Relaxed structures: CrPd9Cu2

One point defect at a time was put into CrPd9Cu2: Pd-on-Cr antisite; Pd vacancy (site 3 of 4). The perfect cell has 48 atoms. Its lattice was held, and the atoms relaxed.

CrPd9Cu2 (P4/mmm), spin-polarized, not the ground state, relaxed in PBEsol:
{"group": "P4/mmm", "cell": {"a": 3.824, "c": 11.428}, "sites": [["Cr", "1a", 0, 0, 0], ["Cu", "2g", 0, 0, 0.3349], ["Pd", "1c", 0.5, 0.5, 0], ["Pd", "2e", 0, 0.5, 0.5], ["Pd", "2h", 0.5, 0.5, 0.3335], ["Pd", "4i", 0, 0.5, 0.1664]]}

CrPd9Cu2 (P4/mmm), spin-polarized, not the ground state, relaxed in r2SCAN:
{"group": "P4/mmm", "cell": {"a": 3.863, "c": 11.518}, "sites": [["Cr", "1a", 0, 0, 0], ["Cu", "2g", 0, 0, 0.3358], ["Pd", "1c", 0.5, 0.5, 0], ["Pd", "2e", 0, 0.5, 0.5], ["Pd", "2h", 0.5, 0.5, 0.3345], ["Pd", "4i", 0, 0.5, 0.1687]]}

A neutral Pd-on-Cr antisite in CrPd9Cu2 (P4/mmm), 48-atom cell, spin-polarized, not the ground state, relaxed in PBEsol:
{"group": "I4/mmm", "cell": {"a": 7.647, "c": 22.856}, "sites": [["Cr", "2b", 0, 0, 0.5], ["Cr", "4c", 0, 0.5, 0], ["Cu", "4e", 0, 0, 0.1673], ["Cu", "4e", 0, 0, 0.332], ["Cu", "8g", 0, 0.5, 0.1675], ["Pd", "2a", 0, 0, 0], ["Pd", "8h", 0.247, 0.247, 0.5], ["Pd", "16m", 0.2498, 0.2498, 0.3329], ["Pd", "16n", 0, 0.2487, 0.4163], ["Pd", "16n", 0, 0.2502, 0.2499], ["Pd", "16n", 0, 0.2534, 0.0841]]}

A neutral Pd-on-Cr antisite in CrPd9Cu2 (P4/mmm), 48-atom cell, spin-polarized, not the ground state, relaxed in r2SCAN:
{"group": "I4/mmm", "cell": {"a": 7.727, "c": 23.037}, "sites": [["Cr", "2b", 0, 0, 0.5], ["Cr", "4c", 0, 0.5, 0], ["Cu", "4e", 0, 0, 0.168], ["Cu", "4e", 0, 0, 0.3318], ["Cu", "8g", 0, 0.5, 0.1678], ["Pd", "2a", 0, 0, 0], ["Pd", "8h", 0.2484, 0.2484, 0.5], ["Pd", "16m", 0.25, 0.25, 0.1676], ["Pd", "16n", 0, 0.2492, 0.4152], ["Pd", "16n", 0, 0.2502, 0.2501], ["Pd", "16n", 0, 0.2521, 0.0852]]}

A neutral Pd vacancy (site 3 of 4) in CrPd9Cu2 (P4/mmm), 48-atom cell, spin-polarized, not the ground state, relaxed in PBEsol:
{"group": "I4mm", "cell": {"a": 7.647, "c": 22.856}, "sites": [["Cr", "8c", 0.2491, 0.2491, 0.2505], ["Cu", "8c", 0.2487, 0.2487, 0.5818], ["Cu", "8c", 0.2498, 0.2498, 0.9174], ["Pd", "2a", 0, 0, 0.0829], ["Pd", "2a", 0, 0, 0.251], ["Pd", "2a", 0, 0, 0.5826], ["Pd", "2a", 0, 0, 0.7504], ["Pd", "2a", 0, 0, 0.9169], ["Pd", "4b", 0, 0.5, 0.0823], ["Pd", "4b", 0, 0.5, 0.2509], ["Pd", "4b", 0, 0.5, 0.4169], ["Pd", "8d", 0, 0.2445, 0.4972], ["Pd", "8d", 0, 0.246, 0.3358], ["Pd", "8d", 0, 0.2502, 0.1667], ["Pd", "8d", 0, 0.2505, 0.6669], ["Pd", "8d", 0, 0.2508, 0.8337], ["Pd", "8d", 0, 0.2513, 0.9998]]}

A neutral Pd vacancy (site 3 of 4) in CrPd9Cu2 (P4/mmm), 48-atom cell, spin-polarized, not the ground state, relaxed in r2SCAN:
{"group": "I4mm", "cell": {"a": 7.727, "c": 23.037}, "sites": [["Cr", "8c", 0.2489, 0.2489, 0.2506], ["Cu", "8c", 0.2485, 0.2485, 0.5814], ["Cu", "8c", 0.249, 0.249, 0.9178], ["Pd", "2a", 0, 0, 0.0824], ["Pd", "2a", 0, 0, 0.2508], ["Pd", "2a", 0, 0, 0.5821], ["Pd", "2a", 0, 0, 0.7504], ["Pd", "2a", 0, 0, 0.9174], ["Pd", "4b", 0, 0.5, 0.0818], ["Pd", "4b", 0, 0.5, 0.2509], ["Pd", "4b", 0, 0.5, 0.4173], ["Pd", "8d", 0, 0.2441, 0.4969], ["Pd", "8d", 0, 0.2447, 0.3373], ["Pd", "8d", 0, 0.2503, 0.1655], ["Pd", "8d", 0, 0.2504, 0.6658], ["Pd", "8d", 0, 0.2511, 0.8347], ["Pd", "8d", 0, 0.2515, 0.9999]]}
